Computed properties of Pb5S3SeTe (Imm2)

The starting structure is that of PbS (Fm-3m), with 1/5 of the S replaced by Te and 1/5 of the S replaced by Se in one ordered arrangement.

Method
We optimised the atoms and lattice with plane-wave r2SCAN in our DFT code, keeping the symmetry. We then ran the hybrid HSE06 (our DFT code) on the result. For comparison we relaxed it with PBEsol (our DFT code).

Computing times, on virtual CPUs of a shared AMD EPYC server
Method | k-points | One run
r2SCAN (our DFT code) | 6×6×6 | 2.5 min on 1 CPU
r2SCAN (VASP) | 6×6×6 | not given
PBEsol (our DFT code) | 6×6×6 | 88 s on 1 CPU
r2SCAN+rVV10+SOC (our DFT code) | 6×6×6 | 93 s on 4 CPUs
HSE06 (our DFT code) | 4×4×4 | 69 s on 4 CPUs
HISS+SOC (our DFT code) | 4×4×4 | 4.3 min on 12 CPUs
One run is the wall time to compute the 10-atom cell from scratch, at fixed geometry with those k-points, plus any analysis of its bands, orbitals and charges, which differs between methods. Semilocal runs correct the energies, forces and stresses of HSE06 (our DFT code) and HISS+SOC (our DFT code) for a coarse k-mesh, and a single run's time leaves them out.

Spin-orbit coupling is left out of the properties listed below, though the crystal holds Pb and Te. The formation energy's elemental references include the S8 molecule. The HSE06 k-mesh is coarse, which can put its gap about 0.1 eV off. A review of the runs doubts the band gap from r2SCAN+rVV10+SOC (our DFT code), as a threshold in the analysis may have set a very small gap to zero, or decided whether a gap counts as direct.

Structure
data_Pb5S3SeTe
_symmetry_space_group_name_H-M 'Imm2'
_symmetry_Int_Tables_number 44
_cell_length_a 4.321
_cell_length_b 6.167
_cell_length_c 21.664
_cell_angle_alpha 90
_cell_angle_beta 90
_cell_angle_gamma 90
loop_
_atom_site_label
_atom_site_fract_x
_atom_site_fract_y
_atom_site_fract_z
S1 0 0.5 0.0025
S2 0 0.5 0.4022
S3 0.5 0 0.0941
Se1 0 0.5 0.1992
Te1 0.5 0 0.299
Pb1 0 0 0.999
Pb2 0 0 0.4098
Pb3 0 0 0.8057
Pb4 0 0 0.1891
Pb5 0 0 0.5994

Stability
The polar vibrations of monochalcogenides of Ge, Sn or Pb are sensitive to the pseudopotential, the basis and, with a narrow gap or none, the k-mesh. Under one functional, two programs can differ on them by tens of cm⁻¹, and even on whether the cell is stable, so a difference between methods needn't come from the functional. At 0 K, PBEsol finds it unstable, with imaginary vibration at the zone centre (down to 31i cm⁻¹).

Properties
Property | Method and value
Band gap (eV) | r2SCAN gives 0.53, HSE06 gives 0.68, PBEsol gives 0.06
Formation energy (eV/atom) | r2SCAN gives −0.626, PBEsol gives −0.494
Volume per atom (Å³) | r2SCAN gives 28.86, PBEsol gives 27.78
Harmonic-mean hole mass (m_e) | r2SCAN gives 0.13, HSE06 gives 0.13

In r2SCAN the gap is direct; the valence edge is mainly Te p and Pb s; the conduction edge is mainly Pb p.